Relaxed structures: VHfCN

A uniaxial stress strained VHfCN along [1-100]. Positive strain is tensile. The atoms and the rest of the lattice relaxed, so that the only stress is the imposed one.

VHfCN (R3m), -1% uniaxial strain along [1-100], relaxed in PBEsol (VASP):
{"group": "Cm", "cell": {"a": 5.275, "b": 3.083, "c": 5.293, "beta": 109.48}, "sites": [["C", "2a", 0.2434, 0.5, 0.2289], ["Hf", "2a", 0.4991, 0, 0.4985], ["N", "2a", 0.2542, 0, 0.7649], ["V", "2a", 0.0033, 0, 0.0078]]}

VHfCN (R3m), +1% uniaxial strain along [1-100], relaxed in PBEsol (VASP):
{"group": "Cm", "cell": {"a": 5.382, "b": 3.07, "c": 5.277, "beta": 109.81}, "sites": [["C", "2a", 0.2574, 0, 0.7707], ["Hf", "2a", 0, 0.5, 0.5012], ["N", "2a", 0.2445, 0.5, 0.2357], ["V", "2a", 0.4981, 0.5, 0.9924]]}

VHfCN (R3m), +2% uniaxial strain along [1-100], relaxed in PBEsol (VASP):
{"group": "Cm", "cell": {"a": 5.435, "b": 3.063, "c": 5.271, "beta": 110.01}, "sites": [["C", "2a", 0.2578, 0, 0.7706], ["Hf", "2a", 0.4996, 0, 0.501], ["N", "2a", 0.2438, 0.5, 0.236], ["V", "2a", 0.4987, 0.5, 0.9924]]}

VHfCN (R3m), +2% uniaxial strain along [1-100], other dimensions held, relaxed in PBEsol (VASP):
{"group": "Cm", "cell": {"a": 5.435, "b": 3.076, "c": 5.297, "beta": 110.0}, "sites": [["C", "2a", 0.2576, 0, 0.7703], ["Hf", "2a", 0.4996, 0, 0.5012], ["N", "2a", 0.2441, 0.5, 0.2364], ["V", "2a", 0.4987, 0.5, 0.992]]}
